Relaxed structures: Sr2Mg3O5

A uniaxial stress strained Sr2Mg3O5 along [001]. Positive strain is tensile. Indices refer to the conventional cell of the ordered crystal (Immm). The atoms and the rest of the lattice relaxed, so that the only stress is the imposed one.

Sr2Mg3O5 (Immm), relaxed in r2SCAN (our DFT code):
{"group": "Immm", "cell": {"a": 3.381, "b": 4.11, "c": 18.573}, "sites": [["Mg", "2a", 0, 0, 0], ["Mg", "4i", 0, 0, 0.2158], ["O", "2d", 0, 0.5, 0], ["O", "4i", 0, 0, 0.1073], ["O", "4j", 0, 0.5, 0.2234], ["Sr", "4i", 0, 0, 0.3919]]}

Sr2Mg3O5 (Immm), relaxed in rVV10 (VASP):
{"group": "Immm", "cell": {"a": 3.416, "b": 4.15, "c": 18.738}, "sites": [["Mg", "2a", 0, 0, 0], ["Mg", "4i", 0, 0, 0.2157], ["O", "2d", 0, 0.5, 0], ["O", "4i", 0, 0, 0.1073], ["O", "4j", 0, 0.5, 0.2235], ["Sr", "4i", 0, 0, 0.3921]]}

Sr2Mg3O5 (Immm), -0.8% uniaxial strain along [001], relaxed in r2SCAN (our DFT code):
{"group": "Immm", "cell": {"a": 3.385, "b": 4.122, "c": 18.425}, "sites": [["Mg", "2a", 0, 0, 0], ["Mg", "4i", 0, 0, 0.2158], ["O", "2d", 0, 0.5, 0], ["O", "4i", 0, 0, 0.1073], ["O", "4j", 0, 0.5, 0.2236], ["Sr", "4i", 0, 0, 0.3919]]}

Sr2Mg3O5 (Immm), -0.8% uniaxial strain along [001], relaxed in PBEsol (our DFT code):
{"group": "Immm", "cell": {"a": 3.36, "b": 4.12, "c": 18.434}, "sites": [["Mg", "2a", 0, 0, 0], ["Mg", "4i", 0, 0, 0.2156], ["O", "2d", 0, 0.5, 0], ["O", "4i", 0, 0, 0.1072], ["O", "4j", 0, 0.5, 0.2223], ["Sr", "4i", 0, 0, 0.3924]]}

Sr2Mg3O5 (Immm), -0.8% uniaxial strain along [001], relaxed in rVV10 (VASP):
{"group": "Immm", "cell": {"a": 3.42, "b": 4.164, "c": 18.587}, "sites": [["Mg", "2a", 0, 0, 0], ["Mg", "4i", 0, 0, 0.2158], ["O", "2d", 0, 0.5, 0], ["O", "4i", 0, 0, 0.1074], ["O", "4j", 0, 0.5, 0.2237], ["Sr", "4i", 0, 0, 0.3921]]}

Sr2Mg3O5 (Immm), -0.8% uniaxial strain along [001], relaxed in HSE06 (our DFT code):
{"group": "Immm", "cell": {"a": 3.384, "b": 4.118, "c": 18.404}, "sites": [["Mg", "2a", 0, 0, 0], ["Mg", "4i", 0, 0, 0.2158], ["O", "2d", 0, 0.5, 0], ["O", "4i", 0, 0, 0.1072], ["O", "4j", 0, 0.5, 0.2236], ["Sr", "4i", 0, 0, 0.392]]}

Sr2Mg3O5 (Immm), -0.8% uniaxial strain along [001], relaxed in HISS (our DFT code):
{"group": "Immm", "cell": {"a": 3.368, "b": 4.104, "c": 18.34}, "sites": [["Mg", "2a", 0, 0, 0], ["Mg", "4i", 0, 0, 0.2157], ["O", "2d", 0, 0.5, 0], ["O", "4i", 0, 0, 0.1072], ["O", "4j", 0, 0.5, 0.2235], ["Sr", "4i", 0, 0, 0.3919]]}

Sr2Mg3O5 (Immm), +0.8% uniaxial strain along [001], relaxed in r2SCAN (our DFT code):
{"group": "Immm", "cell": {"a": 3.377, "b": 4.097, "c": 18.722}, "sites": [["Mg", "2a", 0, 0, 0], ["Mg", "4i", 0, 0, 0.2158], ["O", "2d", 0, 0.5, 0], ["O", "4i", 0, 0, 0.1073], ["O", "4j", 0, 0.5, 0.2232], ["Sr", "4i", 0, 0, 0.392]]}

Sr2Mg3O5 (Immm), +0.8% uniaxial strain along [001], relaxed in PBEsol (our DFT code):
{"group": "Immm", "cell": {"a": 3.352, "b": 4.095, "c": 18.731}, "sites": [["Mg", "2a", 0, 0, 0], ["Mg", "4i", 0, 0, 0.2155], ["O", "2d", 0, 0.5, 0], ["O", "4i", 0, 0, 0.1071], ["O", "4j", 0, 0.5, 0.222], ["Sr", "4i", 0, 0, 0.3924]]}

Sr2Mg3O5 (Immm), +0.8% uniaxial strain along [001], relaxed in rVV10 (VASP):
{"group": "Immm", "cell": {"a": 3.413, "b": 4.137, "c": 18.887}, "sites": [["Mg", "2a", 0, 0, 0], ["Mg", "4i", 0, 0, 0.2157], ["O", "2d", 0, 0.5, 0], ["O", "4i", 0, 0, 0.1073], ["O", "4j", 0, 0.5, 0.2233], ["Sr", "4i", 0, 0, 0.3921]]}

Sr2Mg3O5 (Immm), +0.8% uniaxial strain along [001], relaxed in HSE06 (our DFT code):
{"group": "Immm", "cell": {"a": 3.376, "b": 4.093, "c": 18.701}, "sites": [["Mg", "2a", 0, 0, 0], ["Mg", "4i", 0, 0, 0.2157], ["O", "2d", 0, 0.5, 0], ["O", "4i", 0, 0, 0.1072], ["O", "4j", 0, 0.5, 0.2232], ["Sr", "4i", 0, 0, 0.3921]]}

Sr2Mg3O5 (Immm), +0.8% uniaxial strain along [001], relaxed in HISS (our DFT code):
{"group": "Immm", "cell": {"a": 3.361, "b": 4.079, "c": 18.636}, "sites": [["Mg", "2a", 0, 0, 0], ["Mg", "4i", 0, 0, 0.2157], ["O", "2d", 0, 0.5, 0], ["O", "4i", 0, 0, 0.1072], ["O", "4j", 0, 0.5, 0.2231], ["Sr", "4i", 0, 0, 0.3919]]}

Sr2Mg3O5 (Immm), +1.6% uniaxial strain along [001], relaxed in r2SCAN (our DFT code):
{"group": "Immm", "cell": {"a": 3.374, "b": 4.085, "c": 18.87}, "sites": [["Mg", "2a", 0, 0, 0], ["Mg", "4i", 0, 0, 0.2158], ["O", "2d", 0, 0.5, 0], ["O", "4i", 0, 0, 0.1073], ["O", "4j", 0, 0.5, 0.2231], ["Sr", "4i", 0, 0, 0.392]]}

Sr2Mg3O5 (Immm), +1.6% uniaxial strain along [001], relaxed in PBEsol (our DFT code):
{"group": "Immm", "cell": {"a": 3.348, "b": 4.083, "c": 18.88}, "sites": [["Mg", "2a", 0, 0, 0], ["Mg", "4i", 0, 0, 0.2155], ["O", "2d", 0, 0.5, 0], ["O", "4i", 0, 0, 0.1071], ["O", "4j", 0, 0.5, 0.2218], ["Sr", "4i", 0, 0, 0.3925]]}

Sr2Mg3O5 (Immm), +1.6% uniaxial strain along [001], relaxed in rVV10 (VASP):
{"group": "Immm", "cell": {"a": 3.41, "b": 4.125, "c": 19.037}, "sites": [["Mg", "2a", 0, 0, 0], ["Mg", "4i", 0, 0, 0.2157], ["O", "2d", 0, 0.5, 0], ["O", "4i", 0, 0, 0.1074], ["O", "4j", 0, 0.5, 0.2232], ["Sr", "4i", 0, 0, 0.3921]]}

Sr2Mg3O5 (Immm), +1.6% uniaxial strain along [001], relaxed in HSE06 (our DFT code):
{"group": "Immm", "cell": {"a": 3.373, "b": 4.08, "c": 18.849}, "sites": [["Mg", "2a", 0, 0, 0], ["Mg", "4i", 0, 0, 0.2158], ["O", "2d", 0, 0.5, 0], ["O", "4i", 0, 0, 0.1072], ["O", "4j", 0, 0.5, 0.2231], ["Sr", "4i", 0, 0, 0.3921]]}

Sr2Mg3O5 (Immm), +1.6% uniaxial strain along [001], relaxed in HISS (our DFT code):
{"group": "Immm", "cell": {"a": 3.357, "b": 4.066, "c": 18.784}, "sites": [["Mg", "2a", 0, 0, 0], ["Mg", "4i", 0, 0, 0.2157], ["O", "2d", 0, 0.5, 0], ["O", "4i", 0, 0, 0.1072], ["O", "4j", 0, 0.5, 0.2229], ["Sr", "4i", 0, 0, 0.392]]}

Sr2Mg3O5 (Immm), +1.6% uniaxial strain along [001], other dimensions held, relaxed in r2SCAN (our DFT code):
{"group": "Immm", "cell": {"a": 3.381, "b": 4.109, "c": 18.87}, "sites": [["Mg", "2a", 0, 0, 0], ["Mg", "4i", 0, 0, 0.2158], ["O", "2d", 0, 0.5, 0], ["O", "4i", 0, 0, 0.1073], ["O", "4j", 0, 0.5, 0.2232], ["Sr", "4i", 0, 0, 0.3921]]}

Sr2Mg3O5 (Immm), +1.6% uniaxial strain along [001], other dimensions held, relaxed in PBEsol (our DFT code):
{"group": "Immm", "cell": {"a": 3.356, "b": 4.107, "c": 18.88}, "sites": [["Mg", "2a", 0, 0, 0], ["Mg", "4i", 0, 0, 0.2155], ["O", "2d", 0, 0.5, 0], ["O", "4i", 0, 0, 0.1071], ["O", "4j", 0, 0.5, 0.2219], ["Sr", "4i", 0, 0, 0.3925]]}

Sr2Mg3O5 (Immm), +1.6% uniaxial strain along [001], other dimensions held, relaxed in rVV10 (VASP):
{"group": "Immm", "cell": {"a": 3.416, "b": 4.151, "c": 19.037}, "sites": [["Mg", "2a", 0, 0, 0], ["Mg", "4i", 0, 0, 0.2157], ["O", "2d", 0, 0.5, 0], ["O", "4i", 0, 0, 0.1073], ["O", "4j", 0, 0.5, 0.2233], ["Sr", "4i", 0, 0, 0.3922]]}

Sr2Mg3O5 (Immm), +1.6% uniaxial strain along [001], other dimensions held, relaxed in HSE06 (our DFT code):
{"group": "Immm", "cell": {"a": 3.38, "b": 4.105, "c": 18.849}, "sites": [["Mg", "2a", 0, 0, 0], ["Mg", "4i", 0, 0, 0.2158], ["O", "2d", 0, 0.5, 0], ["O", "4i", 0, 0, 0.1071], ["O", "4j", 0, 0.5, 0.2231], ["Sr", "4i", 0, 0, 0.3922]]}

Sr2Mg3O5 (Immm), +1.6% uniaxial strain along [001], other dimensions held, relaxed in HISS (our DFT code):
{"group": "Immm", "cell": {"a": 3.364, "b": 4.091, "c": 18.784}, "sites": [["Mg", "2a", 0, 0, 0], ["Mg", "4i", 0, 0, 0.2157], ["O", "2d", 0, 0.5, 0], ["O", "4i", 0, 0, 0.1071], ["O", "4j", 0, 0.5, 0.223], ["Sr", "4i", 0, 0, 0.392]]}
